TiNiAgIn (F-43m)

This crystal was modelled from TiPdAgGa (F-43m; itself made from TiPdZn2 by substitution) by replacing Ga by In, then replacing Pd by Ni.

VASP relaxed the cell in PBEsol, with PBE PAW potentials (Ti_sv, Ni, Ag, In_d), a 500 eV cutoff, Gaussian smearing of 0.1 eV. A copy was also relaxed with the machine-learned potential PET-OMat-S.

Computing times, on virtual CPUs of a shared server
Method | k-points | One run
PBEsol (VASP) | 11×11×11 | 44 s on 1 CPU
PET-OMat-S | n/a | under 1 s on 1 CPU
One run is the wall time to compute the 4-atom cell from scratch, at fixed geometry with those k-points, plus any analysis of its bands, orbitals and charges, which differs between methods.

A machine-learned potential finds that this structure, once disturbed, distorts and gains at least 51 meV per atom. The density of states is a broadened average over interpolated bands, and can be 20% or more from the value at the Fermi level itself. The properties listed below are for a state with no moment on Ni. The Fermi velocity is from interpolated bands, which at times puts it 10 to 20% too low.

Property | Method and value
Formation energy (eV/atom) | PBEsol gives −0.040, PET-OMat-S gives −0.018
Volume per atom (Å³) | PBEsol gives 15.61, PET-OMat-S gives 16.34
Bulk modulus (GPa) | PET-OMat-S gives 118
Density of states at E_F (states/eV per atom) | PBEsol gives 0.62
Mean Fermi velocity (10⁵ m/s) | PBEsol gives 2.8

It has no band gap in PBEsol, and the states at the Fermi level are mainly Ti d and Ni d.

At 0 K, PET-OMat-S finds it unstable, with imaginary vibration in a supercell of 32 atoms (down to 52i cm⁻¹).

data_TiNiAgIn
_symmetry_space_group_name_H-M 'F-43m'
_symmetry_Int_Tables_number 216
_cell_length_a 6.298
_cell_length_b 6.298
_cell_length_c 6.298
_cell_angle_alpha 90
_cell_angle_beta 90
_cell_angle_gamma 90
loop_
_atom_site_label
_atom_site_fract_x
_atom_site_fract_y
_atom_site_fract_z
Ti1 0 0 0
In1 0.25 0.25 0.75
Ni1 0 0 0.5
Ag1 0.25 0.25 0.25